Relaxed structures: Cs2O

In Cs2O, every Cs atom was replaced by K or Rb. Each began in the structure of Cs2O, and the atoms and the lattice relaxed within its symmetry.

Cs2O (R-3m), relaxed in vdW-DF2 (SIESTA) (doubtful: it relaxed to a cell whose proportions differ from the given one's by over 8%):
{"group": "R-3m", "cell": {"a": 4.286, "c": 20.29}, "sites": [["Cs", "6c", 0, 0, 0.2564], ["O", "3a", 0, 0, 0]]}

K2O (Fm-3m), relaxed in PBE (VASP):
{"group": "Fm-3m", "cell": {"a": 6.486}, "sites": [["K", "8c", 0.25, 0.25, 0.25], ["O", "4a", 0, 0, 0]]}

K2O (started in Fm-3m), relaxed in vdW-DF2 (SIESTA):
{"group": "R-3m", "cell": {"a": 4.611, "c": 11.29}, "sites": [["K", "6c", 0, 0, 0.25], ["O", "3a", 0, 0, 0]]}

Rb2O (R-3m), relaxed in PBE (VASP):
{"group": "R-3m", "cell": {"a": 4.281, "c": 19.616}, "sites": [["O", "3a", 0, 0, 0], ["Rb", "6c", 0, 0, 0.267]]}

Rb2O (R-3m), held on the lattice of Cs2O, relaxed in PBE (VASP) (doubtful):
{"group": "R-3m", "cell": {"a": 4.264, "c": 22.424}, "sites": [["O", "3a", 0, 0, 0], ["Rb", "6c", 0, 0, 0.2745]]}

Rb2O (R-3m), held on the lattice of Cs2O, relaxed in vdW-DF2 (SIESTA) (doubtful: it relaxed to a cell whose proportions differ from the given one's by over 8%):
{"group": "R-3m", "cell": {"a": 4.286, "c": 20.288}, "sites": [["O", "3a", 0, 0, 0], ["Rb", "6c", 0, 0, 0.2652]]}
